Relaxed structures: Mn2CuAl

In Mn2CuAl, every Mn atom was replaced by Ti, Fe or Re. Each began in the structure of Mn2CuAl, and the atoms and the lattice relaxed within its symmetry.

Ti2CuAl (Pmmm), held on the lattice of Mn2CuAl, relaxed in PBEsol (Quantum ESPRESSO):
{"group": "Pmmm", "cell": {"a": 2.679, "b": 3.547, "c": 5.215}, "sites": [["Al", "1c", 0, 0, 0.5], ["Cu", "1a", 0, 0, 0], ["Ti", "2t", 0.5, 0.5, 0.243]]}
